Hexagonal Nb4Si2BC from first principles

Nb4Si2BC was derived from Nb2AlC (P63/mmc) by replacing Al by Si, then making a 2 + 2 superlattice of C and B (0001) planes.

We optimised the atoms and lattice with plane-wave r2SCAN in VASP, keeping the symmetry. For comparison we relaxed it with PBEsol (GPAW).

Computing times, on virtual CPUs of a shared Intel Xeon server
Method | k-points | One run
r2SCAN (VASP) | 11×11×1 | not given
PBEsol (GPAW) | 11×11×1 | 3.1 min on 2 CPUs
One run is the wall time to compute the 16-atom cell from scratch, at fixed geometry with those k-points, plus any analysis of its bands, orbitals and charges, which differs between methods.

The formation energy's elemental references include diamond-cubic C. Optical values are for the mean permittivity over polarisations, from direct transitions, broadened by 0.1 eV or more, and lack excitons, local fields and phonons. They have a k-mesh of their own (16×16×2), which can leave them a few per cent off. Free electrons have Gaussian fillings of 0.2 eV here, and an assumed damping of 0.1 eV. In tests on known metals, the reflectance of orange or red light was typically 5 points off, but up to 30 in coloured ones such as copper and gold. In tests on known crystals, the index and extinction at 193 nm were typically 0.1 off, and at times 0.6. The density of states is a broadened average over interpolated bands, and can be 20% or more from the value at the Fermi level itself.

Hexagonal, P-6m2 (No. 187), with a = 3.255 Å, c = 24.748 Å
B 2g (0, 0, 0.1266)
C 2g (0, 0, 0.3766)
Si 1c (1/3, 2/3, 0), 1d (1/3, 2/3, 1/2), 2i (2/3, 1/3, 0.2527)
Nb 2h (1/3, 2/3, 0.1781), 2h (1/3, 2/3, 0.3289), 2i (2/3, 1/3, 0.0754), 2i (2/3, 1/3, 0.4248)

Property | Method and value
Formation energy (eV/atom) | r2SCAN gives −0.619, PBEsol gives −0.633
Volume per atom (Å³) | r2SCAN gives 14.19, PBEsol gives 13.88
Reflectance at 589 nm (%) | r2SCAN gives 53.6, PBEsol gives 54.2
Refractive index at 589 nm | r2SCAN gives 4.37, PBEsol gives 3.51
Extinction coefficient at 193 nm | r2SCAN gives 2.39, PBEsol gives 2.38
Density of states within 0.4 eV of E_F (states/eV per atom) | r2SCAN gives 0.36, PBEsol gives 0.39

It has no band gap in r2SCAN, and the states at the Fermi level are mainly Nb d.